Hexagonal PrCo6Cu3Cd2 from first principles

The starting structure is that of Mg2HoCu9 (P63/mmc), with Ho replaced by Pr, the Cu on one of its sites replaced by Co, and Mg replaced by Cd.

VASP relaxed the atoms and the lattice in PBE, with PBE PAW potentials (Co, Cu, Cd, Pr_3), a 520 eV cutoff, Gaussian smearing of 0.1 eV and 6×6×2 k-points along the computed cell's own vectors. The spins are collinear and spin–orbit coupling is left out, so no moment has an orbital part. An atom's moment is the part within a sphere round it, so the atoms' moments needn't add up to the cell's. In a test, such moments on V to Ni lay typically 0.2 to 0.4 μB from measured ordered moments. In a test, a search of spin orders like the one below ended with antiparallel spins for three in four known antiferromagnets, and with parallel ones for seven in eight ferromagnets.

Computing times, on virtual CPUs of a shared server
Method | k-points | Work | Runs | Total CPU time
PBE (VASP) | 6×6×2 | 1 cell of 24 atoms, relaxed | 4 | 12 h
A total includes any relaxation, mostly from another method's geometry, and further runs for band edges, spin states, other properties or references, whose cells and meshes can differ.

The 4f electrons of Pr are frozen in the core, as in Pr³⁺, so no computed moment includes theirs. By Hund's rules the free ion has 3.2 μB, from spin and orbit together, and a crystal's field can lower that. The PBE formation energy is against the pure elements, each relaxed by the same method, and has no fitted corrections. In a test on known compounds, such values lay typically 0.05 eV per atom from measured enthalpies, and over 0.18 in one case of ten.

The crystal is hexagonal, P63/mmc (No. 194), with a = 4.947 Å, c = 16.447 Å. These and the sites are of the conventional cell, and the computed one has 24 atoms.

Element | Site | Position | Spin moment in PBE, without the 4f electrons of Pr (μB)
Co | 12k | 0.1679, 0.3359, 0.1237 | 1.50
Cu | 2c | 1/3, 2/3, 1/4 | 0.00
Cu | 2b | 0, 0, 1/4 | 0.02
Cu | 2a | 0, 0, 0 | 0.03
Cd | 4f | 2/3, 1/3, 0.0361 | −0.04
Pr | 2d | 2/3, 1/3, 1/4 | −0.14

Property | Method and value
Net spin moment of the 24-atom cell, without the 4f electrons of Pr | PBE gives 16.80 μB
Formation energy | PBE gives 0.068 eV/atom
Volume | PBE gives 14.52 Å³ per atom

In PBE the state given has parallel spins, and no gap or one of under 0.1 eV. Its spins started with sizes of 2.5 μB on Co. The crystal was first relaxed from a start with parallel spins, and two other patterns of signs were then tried at that geometry. The first state is the one given. The nearest other had antiparallel spins that cancel, and lay 6 meV per atom of Co above it. So small a difference leaves the true order open. The relaxation kept the symmetry of the atoms and their starting spins. Any distortions of under 0.02 Å were then averaged out.

As the formation energy is positive, the crystal is unstable against its elements in this method.